Relaxed structures: NiAg3

Films of NiAg3 with (111) faces were cut to different thicknesses. Each has the bulk's composition, and bare surfaces. The in-plane lattice was held at the bulk's, and all atoms relaxed.

The (111) surface of NiAg3 (Pm-3m), 4.6 Å film, relaxed in PBE (VASP):
8
Lattice="5.6617 0 0 -2.8308 4.9032 0 0 0 15.3114" pbc="T T F"
Ag 1.417 0.816 6.435
Ag 4.245 0.816 6.435
Ag 0 3.271 6.435
Ni 2.831 3.269 6.775
Ni 0 1.634 8.536
Ag 2.831 1.633 8.876
Ag -1.414 4.087 8.876
Ag 1.414 4.087 8.876

The (111) surface of NiAg3 (Pm-3m), 6.9 Å film, relaxed in PBE (VASP):
12
Lattice="5.6617 0 0 -2.8308 4.9032 0 0 0 17.6228" pbc="T T F"
Ag 1.4 0.826 6.475
Ag 4.262 0.826 6.475
Ag 0 3.251 6.475
Ni 2.831 3.269 6.666
Ni 0 1.634 8.811
Ag 2.831 1.634 8.811
Ag -1.415 4.086 8.811
Ag 1.415 4.086 8.811
Ni 2.831 0 10.957
Ag 0 0.018 11.148
Ag -1.4 2.443 11.148
Ag 1.4 2.443 11.148

The (111) surface of NiAg3 (Pm-3m), 9.2 Å film, relaxed in PBE (VASP):
16
Lattice="5.6617 0 0 -2.8308 4.9032 0 0 0 19.9342" pbc="T T F"
Ag 1.401 0.825 6.474
Ag 4.26 0.825 6.474
Ag 0 3.252 6.474
Ni 2.831 3.269 6.7
Ni 0 1.634 8.769
Ag 2.831 1.619 8.824
Ag -1.402 4.094 8.824
Ag 1.402 4.094 8.824
Ag 0 0.015 11.11
Ag -1.402 2.444 11.11
Ag 1.402 2.444 11.11
Ni 2.831 0 11.165
Ni 2.831 3.269 13.235
Ag 1.43 0.809 13.461
Ag 4.232 0.809 13.461
Ag 0 3.285 13.461
